Computed properties of InGaSeTe (P3m1)

The starting structure is that of GaSe (P-6m2), with 1/2 of the Ga replaced by In and 1/2 of the Se replaced by Te in one ordered arrangement.

How was it computed?
We optimised the atoms and lattice with plane-wave PBE+D3(BJ) in VASP, keeping the symmetry. We then ran r2SCAN+D3(BJ) (GPAW) on the result. For comparison we relaxed it with the machine-learned potential SevenNet-0+D3(BJ).

Computing times, on virtual CPUs of a shared server
Method | k-points | One run
PBE+D3(BJ) (VASP) | 8×8×2 | not given
r2SCAN+D3(BJ) (GPAW) | 8×8×2 | 4.4 min on 2 CPUs
HSE06@PBE (GPAW) | 4×4×1 | 49 s on 2 CPUs
SevenNet-0+D3(BJ) | n/a | under 1 s on 1 CPU
One run is the wall time to compute the 8-atom cell from scratch, at fixed geometry with those k-points, plus any analysis of its bands, orbitals and charges, which differs between methods.

Spin-orbit coupling is left out of the properties listed below, though the crystal holds Te. A review of the runs doubts the band gap from HSE06@PBE (GPAW), as a single step from semilocal orbitals may not be sound here.

Where are the atoms?
The crystal is trigonal, P3m1 (No. 156), with a = 4.056 Å, c = 16.572 Å. Its sites are Ga 1b (1/3, 2/3, 0.0948), 1a (0, 0, 0.5704); Se 1a (0, 0, 0.1580), 1c (2/3, 1/3, 0.3356); In 1b (1/3, 2/3, 0.9366), 1a (0, 0, 0.4122); Te 1a (0, 0, 0.8436), 1c (2/3, 1/3, 0.6487).

What is known of its stability?
At 0 K, PBE+D3(BJ) finds no imaginary vibration at the zone centre.

What does the calculation predict?
Band gap (eV): PBE+D3(BJ) gives 0.09, r2SCAN+D3(BJ) gives 0.33
Formation energy (eV/atom): PBE+D3(BJ) gives −0.360, SevenNet-0+D3(BJ) gives −0.377
Volume per atom (Å³): PBE+D3(BJ) gives 29.51, SevenNet-0+D3(BJ) gives 29.62
Bulk modulus (GPa): PBE+D3(BJ) gives 27, SevenNet-0+D3(BJ) gives 25
Shear modulus (GPa): PBE+D3(BJ) gives 16, SevenNet-0+D3(BJ) gives 8
Highest TO phonon at Γ (cm⁻¹): PBE+D3(BJ) gives 250, SevenNet-0+D3(BJ) gives 239

The PBE+D3(BJ) gap is so narrow that the bands may be crossed or inverted.